Relaxed structures: Na2ZrF6

One point defect at a time was put into Na2ZrF6: Na vacancy; Zr-on-Na antisite; Zr interstitial. The perfect cell has 27 atoms. Its lattice was held, and the atoms relaxed.

Na2ZrF6 (P-31m), relaxed in r2SCAN:
{"group": "P-31m", "cell": {"a": 5.459, "c": 4.815}, "sites": [["F", "6k", 0, 0.3028, 0.2581], ["Na", "2c", "1/3", "2/3", 0], ["Zr", "1b", 0, 0, 0.5]]}

Na2ZrF6 (P-31m), relaxed in r2SCAN+D3(BJ)-ATM:
{"group": "P-31m", "cell": {"a": 5.434, "c": 4.806}, "sites": [["F", "6k", 0, 0.304, 0.258], ["Na", "2c", "1/3", "2/3", 0], ["Zr", "1b", 0, 0, 0.5]]}

A neutral Na vacancy in Na2ZrF6 (P-31m), 27-atom cell, spin-polarized, relaxed in r2SCAN:
{"group": "R32", "cell": {"a": 9.455, "c": 14.446}, "sites": [["F", "18f", 0.082, 0.5398, 0.4072], ["F", "18f", 0.0854, 0.5781, 0.0793], ["F", "18f", 0.0985, 0.8866, 0.0877], ["Na", "6c", 0, 0, 0.1924], ["Na", "9e", 0, 0.3093, 0.5], ["Zr", "9d", 0, 0.6976, 0]]}

A neutral Na vacancy in Na2ZrF6 (P-31m), 27-atom cell, spin-polarized, relaxed in PBEsol:
{"group": "R32", "cell": {"a": 9.55, "c": 14.425}, "sites": [["F", "18f", 0.0805, 0.54, 0.4064], ["F", "18f", 0.0835, 0.579, 0.0788], ["F", "18f", 0.0971, 0.8842, 0.0879], ["Na", "6c", 0, 0, 0.1937], ["Na", "9e", 0, 0.308, 0.5], ["Zr", "9d", 0, 0.6979, 0]]}

A neutral Na vacancy in Na2ZrF6 (P-31m), 27-atom cell, spin-polarized, relaxed in r2SCAN+D3(BJ)-ATM:
{"group": "R32", "cell": {"a": 9.412, "c": 14.418}, "sites": [["F", "18f", 0.0821, 0.539, 0.4073], ["F", "18f", 0.0869, 0.579, 0.0793], ["F", "18f", 0.0988, 0.8877, 0.0878], ["Na", "6c", 0, 0, 0.1927], ["Na", "9e", 0, 0.3082, 0.5], ["Zr", "9d", 0, 0.6981, 0]]}

A neutral Zr-on-Na antisite in Na2ZrF6 (P-31m), 27-atom cell, spin-polarized, relaxed in r2SCAN:
{"group": "R32", "cell": {"a": 9.455, "c": 14.446}, "sites": [["F", "18f", 0.0952, 0.8716, 0.7449], ["F", "18f", 0.1004, 0.5598, 0.7484], ["F", "18f", 0.1017, 0.8741, 0.4223], ["Na", "6c", 0, 0, 0.1641], ["Na", "9e", 0, 0.3488, 0.5], ["Zr", "3b", 0, 0, 0.5], ["Zr", "9d", 0, 0.6698, 0]]}

A neutral Zr-on-Na antisite in Na2ZrF6 (P-31m), 27-atom cell, spin-polarized, relaxed in PBEsol:
{"group": "R32", "cell": {"a": 9.55, "c": 14.425}, "sites": [["F", "18f", 0.0929, 0.8728, 0.4165], ["F", "18f", 0.0967, 0.8689, 0.7463], ["F", "18f", 0.0982, 0.5624, 0.749], ["Na", "6c", 0, 0, 0.1653], ["Na", "9e", 0, 0.3439, 0.5], ["Zr", "3b", 0, 0, 0.5], ["Zr", "9d", 0, 0.6696, 0]]}

A neutral Zr-on-Na antisite in Na2ZrF6 (P-31m), 27-atom cell, spin-polarized, relaxed in r2SCAN+D3(BJ)-ATM:
{"group": "R32", "cell": {"a": 9.412, "c": 14.418}, "sites": [["F", "18f", 0.0954, 0.8727, 0.7446], ["F", "18f", 0.101, 0.5596, 0.7485], ["F", "18f", 0.1035, 0.875, 0.4225], ["Na", "6c", 0, 0, 0.1642], ["Na", "9e", 0, 0.3494, 0.5], ["Zr", "3b", 0, 0, 0.5], ["Zr", "9d", 0, 0.6698, 0]]}

A neutral Zr interstitial in Na2ZrF6 (P-31m), 27-atom cell, spin-polarized, relaxed in r2SCAN:
{"group": "R32", "cell": {"a": 9.455, "c": 14.446}, "sites": [["F", "18f", 0.0743, 0.551, 0.3996], ["F", "18f", 0.0765, 0.227, 0.4139], ["F", "18f", 0.0826, 0.2005, 0.1065], ["Na", "3b", 0, 0, 0.5], ["Na", "6c", 0, 0, 0.2255], ["Na", "9e", 0, 0.6849, 0.5], ["Zr", "3a", 0, 0, 0], ["Zr", "9d", 0, 0.3101, 0]]}

A neutral Zr interstitial in Na2ZrF6 (P-31m), 27-atom cell, spin-polarized, relaxed in PBEsol:
{"group": "R32", "cell": {"a": 9.55, "c": 14.425}, "sites": [["F", "18f", 0.073, 0.2287, 0.9137], ["F", "18f", 0.0736, 0.5486, 0.8996], ["F", "18f", 0.0817, 0.1982, 0.6053], ["Na", "3a", 0, 0, 0], ["Na", "6c", 0, 0, 0.2715], ["Na", "9d", 0, 0.6836, 0], ["Zr", "3b", 0, 0, 0.5], ["Zr", "9e", 0, 0.307, 0.5]]}

A neutral Zr interstitial in Na2ZrF6 (P-31m), 27-atom cell, spin-polarized, relaxed in r2SCAN+D3(BJ)-ATM:
{"group": "R32", "cell": {"a": 9.412, "c": 14.418}, "sites": [["F", "18f", 0.0744, 0.5522, 0.8992], ["F", "18f", 0.0773, 0.2266, 0.914], ["F", "18f", 0.0819, 0.2006, 0.6069], ["Na", "3a", 0, 0, 0], ["Na", "6c", 0, 0, 0.2745], ["Na", "9d", 0, 0.6852, 0], ["Zr", "3b", 0, 0, 0.5], ["Zr", "9e", 0, 0.3106, 0.5]]}
